Relaxed structures: Mo3Ag

One point defect at a time was put into Mo3Ag: Ag-on-Mo antisite (14-fold site); Mo-on-Ag antisite; N interstitial. The perfect cell has 24 atoms. Its lattice was held, and the atoms relaxed.

Mo3Ag (P2/m), relaxed in r2SCAN:
{"group": "P2/m", "cell": {"a": 2.657, "b": 4.478, "c": 5.506, "beta": 102.42}, "sites": [["Ag", "1g", 0.5, 0, 0.5], ["Mo", "1a", 0, 0, 0], ["Mo", "2n", 0.2353, 0.5, 0.7641]]}

Mo3Ag (P2/m), relaxed in PBEsol:
{"group": "P2/m", "cell": {"a": 2.64, "b": 4.413, "c": 5.526, "beta": 103.53}, "sites": [["Ag", "1g", 0.5, 0, 0.5], ["Mo", "1a", 0, 0, 0], ["Mo", "2n", 0.2266, 0.5, 0.7634]]}

A neutral Ag-on-Mo antisite (14-fold site) in Mo3Ag (P2/m), 24-atom cell, relaxed in r2SCAN:
{"group": "C2/m", "cell": {"a": 13.217, "b": 8.956, "c": 7.971, "beta": 125.54}, "sites": [["Ag", "2a", 0, 0, 0], ["Ag", "4i", 0.2463, 0, 0.3326], ["Ag", "4i", 0.2489, 0, 0.0032], ["Ag", "4i", 0.2495, 0.5, 0.3326], ["Mo", "2b", 0, 0.5, 0], ["Mo", "4i", 0.0027, 0.5, 0.3355], ["Mo", "4i", 0.0042, 0, 0.6583], ["Mo", "8j", 0.1142, 0.2469, 0.3288], ["Mo", "8j", 0.1161, 0.2572, 0.9903], ["Mo", "8j", 0.1204, 0.2528, 0.6685]]}

A neutral Ag-on-Mo antisite (14-fold site) in Mo3Ag (P2/m), 24-atom cell, relaxed in PBEsol:
{"group": "C2/m", "cell": {"a": 13.316, "b": 8.826, "c": 7.92, "beta": 126.2}, "sites": [["Ag", "2a", 0, 0, 0], ["Ag", "4i", 0.2465, 0, 0.3332], ["Ag", "4i", 0.2496, 0, 0.0041], ["Ag", "4i", 0.2498, 0, 0.6674], ["Mo", "2b", 0, 0.5, 0], ["Mo", "4i", 0.003, 0.5, 0.3355], ["Mo", "4i", 0.0047, 0, 0.6593], ["Mo", "8j", 0.1148, 0.2469, 0.3321], ["Mo", "8j", 0.1174, 0.2566, 0.9946], ["Mo", "8j", 0.1213, 0.2532, 0.6724]]}

A neutral Mo-on-Ag antisite in Mo3Ag (P2/m), 24-atom cell, relaxed in r2SCAN:
{"group": "C2/m", "cell": {"a": 13.217, "b": 8.956, "c": 7.971, "beta": 125.54}, "sites": [["Ag", "2c", 0, 0, 0.5], ["Ag", "4i", 0.0001, 0, 0.1664], ["Ag", "4i", 0.0002, 0.5, 0.836], ["Mo", "2d", 0, 0.5, 0.5], ["Mo", "4i", 0.2441, 0.5, 0.829], ["Mo", "4i", 0.2495, 0.5, 0.1723], ["Mo", "4i", 0.2496, 0.5, 0.5023], ["Mo", "8j", 0.1221, 0.2572, 0.4879], ["Mo", "8j", 0.1317, 0.2478, 0.8324], ["Mo", "8j", 0.1319, 0.2485, 0.1625]]}

A neutral Mo-on-Ag antisite in Mo3Ag (P2/m), 24-atom cell, relaxed in PBEsol:
{"group": "C2/m", "cell": {"a": 13.316, "b": 8.826, "c": 7.92, "beta": 126.2}, "sites": [["Ag", "2c", 0, 0, 0.5], ["Ag", "4i", 0.0002, 0.5, 0.836], ["Ag", "4i", 0.0003, 0, 0.1667], ["Mo", "2d", 0, 0.5, 0.5], ["Mo", "4i", 0.2442, 0.5, 0.8299], ["Mo", "4i", 0.2492, 0.5, 0.5028], ["Mo", "4i", 0.2493, 0.5, 0.1726], ["Mo", "8j", 0.1221, 0.2561, 0.4861], ["Mo", "8j", 0.1318, 0.2477, 0.8308], ["Mo", "8j", 0.1322, 0.2482, 0.1612]]}

A neutral N interstitial in Mo3Ag (P2/m), 24-atom cell, relaxed in r2SCAN:
{"group": "C2/m", "cell": {"a": 13.217, "b": 8.956, "c": 7.971, "beta": 125.54}, "sites": [["Ag", "4h", 0, 0.2574, 0.5], ["Ag", "8j", 0.001, 0.2491, 0.1674], ["Mo", "4f", 0.25, 0.25, 0.5], ["Mo", "4i", 0.1269, 0.5, 0.4956], ["Mo", "4i", 0.1288, 0.5, 0.1639], ["Mo", "4i", 0.1307, 0, 0.158], ["Mo", "4i", 0.1318, 0.5, 0.8335], ["Mo", "4i", 0.134, 0, 0.8328], ["Mo", "4i", 0.1495, 0, 0.5061], ["Mo", "8j", 0.2476, 0.2466, 0.164], ["N", "2c", 0, 0, 0.5]]}

A neutral N interstitial in Mo3Ag (P2/m), 24-atom cell, relaxed in PBEsol:
{"group": "C2/m", "cell": {"a": 13.316, "b": 8.826, "c": 7.92, "beta": 126.2}, "sites": [["Ag", "4h", 0, 0.2587, 0.5], ["Ag", "8j", 0.0011, 0.2492, 0.1675], ["Mo", "4f", 0.25, 0.25, 0.5], ["Mo", "4i", 0.1276, 0.5, 0.4931], ["Mo", "4i", 0.1285, 0.5, 0.1599], ["Mo", "4i", 0.1303, 0, 0.1559], ["Mo", "4i", 0.1308, 0.5, 0.8295], ["Mo", "4i", 0.1335, 0, 0.8307], ["Mo", "4i", 0.1477, 0, 0.5027], ["Mo", "8j", 0.2476, 0.2469, 0.164], ["N", "2c", 0, 0, 0.5]]}
